Relaxed structures: LaPb3

Films of LaPb3 with (111) faces were cut to different thicknesses. Each has the bulk's composition, and bare surfaces. The in-plane lattice was held at the bulk's, and all atoms relaxed.

LaPb3 (Pm-3m), relaxed in revPBE (SIESTA):
{"group": "Pm-3m", "cell": {"a": 5.062}, "sites": [["La", "1a", 0, 0, 0], ["Pb", "3c", 0, 0.5, 0.5]]}

The (111) surface of LaPb3 (Pm-3m), 5.7 Å film, relaxed in PBE (Quantum ESPRESSO):
8
Lattice="7.0429 0 0 -3.5215 6.0994 0 0 0 15.874" pbc="T T F"
Pb 0 1.959 6.509
Pb -1.825 5.12 6.509
Pb 1.825 5.12 6.509
La 3.521 2.033 6.574
La 0 4.066 9.3
Pb 1.697 0.98 9.365
Pb 5.346 0.98 9.365
Pb 3.521 4.14 9.365

The (111) surface of LaPb3 (Pm-3m), 5.7 Å film, relaxed in revPBE (SIESTA):
8
Lattice="7.1597 0 0 -3.5799 6.2005 0 0 0 15.874" pbc="T T F"
Pb 0 1.97 6.462
Pb -1.874 5.216 6.462
Pb 1.874 5.216 6.462
La 3.58 2.067 6.609
La 0 4.134 9.265
Pb 1.706 0.985 9.412
Pb 5.454 0.985 9.412
Pb 3.58 4.231 9.412

The (111) surface of LaPb3 (Pm-3m), 8.6 Å film, relaxed in PBE (Quantum ESPRESSO):
12
Lattice="7.0429 0 0 -3.5215 6.0994 0 0 0 18.7481" pbc="T T F"
Pb 0 2.042 6.422
Pb -1.753 5.078 6.422
Pb 1.753 5.078 6.422
La 3.521 2.033 6.714
Pb 1.761 1.017 9.374
Pb 5.282 1.017 9.374
La 0 4.066 9.374
Pb 3.521 4.066 9.374
La 0 0 12.034
Pb -1.753 3.054 12.326
Pb 1.753 3.054 12.326
Pb 0 6.091 12.326

The (111) surface of LaPb3 (Pm-3m), 8.6 Å film, relaxed in revPBE (SIESTA):
12
Lattice="7.1597 0 0 -3.5799 6.2005 0 0 0 18.7481" pbc="T T F"
Pb 0 2.09 6.359
Pb -1.77 5.155 6.359
Pb 1.77 5.155 6.359
La 3.58 2.067 6.698
Pb 1.79 1.033 9.374
Pb 5.37 1.033 9.374
La 0 4.134 9.374
Pb 3.58 4.134 9.374
La 0 0 12.05
Pb -1.77 3.112 12.389
Pb 1.77 3.112 12.389
Pb 0 6.177 12.389

The (111) surface of LaPb3 (Pm-3m), 11.5 Å film, relaxed in PBE (Quantum ESPRESSO):
16
Lattice="7.0429 0 0 -3.5215 6.0994 0 0 0 21.6221" pbc="T T F"
Pb 0 2.066 6.444
Pb -1.732 5.066 6.444
Pb 1.732 5.066 6.444
La 3.521 2.033 6.69
Pb 1.709 0.987 9.295
Pb 5.334 0.987 9.295
Pb 3.521 4.126 9.295
La 0 4.066 9.516
La 0 0 12.107
Pb -1.709 3.079 12.327
Pb 1.709 3.079 12.327
Pb 0 6.04 12.327
La 3.521 2.033 14.932
Pb 0 2 15.178
Pb -1.789 5.099 15.178
Pb 1.789 5.099 15.178

The (111) surface of LaPb3 (Pm-3m), 11.5 Å film, relaxed in revPBE (SIESTA):
16
Lattice="7.1597 0 0 -3.5799 6.2005 0 0 0 21.6221" pbc="T T F"
Pb 0 2.125 6.364
Pb -1.74 5.138 6.364
Pb 1.74 5.138 6.364
La 3.58 2.067 6.664
Pb 1.732 1 9.271
Pb 5.428 1 9.271
Pb 3.58 4.201 9.271
La 0 4.134 9.5
La 0 0 12.123
Pb -1.732 3.134 12.351
Pb 1.732 3.134 12.351
Pb 0 6.133 12.351
La 3.58 2.067 14.958
Pb 0 2.009 15.259
Pb -1.84 5.196 15.259
Pb 1.84 5.196 15.259
